Li5Co5B2 (F-43m)

The starting structure is that of Pd5Cu5B2 (F-43m), with Cu replaced by Co, and Pd replaced by Li.

VASP relaxed the atoms and the lattice in PBE, with PBE PAW potentials (Li_sv, B, Co), a 520 eV cutoff, Gaussian smearing of 0.1 eV and 5×5×5 k-points along the computed cell's own vectors. The spins are collinear and spin–orbit coupling is left out, so no moment has an orbital part. An atom's moment is the part within a sphere round it, so the atoms' moments needn't add up to the cell's. In a test, such moments on V to Ni lay typically 0.2 to 0.4 μB from measured ordered moments.

Computing times, on virtual CPUs of a shared Intel Xeon server
Method | k-points | Work | Runs | Total CPU time
PBE (VASP) | 5×5×5 | 1 cell of 24 atoms, relaxed | 6 | 2.2 h
A total includes any relaxation, mostly from another method's geometry, and further runs for band edges, spin states, other properties or references, whose cells and meshes can differ.

The PBE formation energy is against the pure elements, each relaxed by the same method, and has no fitted corrections. In a test on known compounds, such values lay typically 0.05 eV per atom from measured enthalpies, and over 0.18 in one case of ten.

The crystal is cubic, F-43m (No. 216), with a = 10.043 Å. These and the sites are of the conventional cell, and the computed one has 24 atoms.

Element | Site | Position | Spin moment in PBE (μB)
Li | 24g | 0.0591, 1/4, 3/4 | −0.01
Li | 16e | 0.1224, 0.1224, 0.3776 | −0.02
B | 16e | 0.0676, 0.0676, 0.5676 | −0.04
Co | 24f | 0, 0, 0.2246 | 0.94
Co | 16e | 0.1590, 0.1590, 0.1590 | 1.45

Property | Method and value
Net spin moment of the 24-atom cell | PBE gives 10.60 μB
Formation energy | PBE gives 0.302 eV/atom
Volume | PBE gives 10.55 Å³ per atom

In PBE the state given has parallel spins, and no gap or one of under 0.1 eV. Its spins started with sizes of 2.5 μB on Co. The crystal was first relaxed from a start with parallel spins, and two other patterns of signs were then tried at that geometry. Both ended with much the same moments as the first. An order that wasn't tried may lie lower. The relaxation kept the symmetry of the atoms and their starting spins. Any distortions of under 0.02 Å were then averaged out.

As the formation energy is positive, the crystal is unstable against its elements in this method.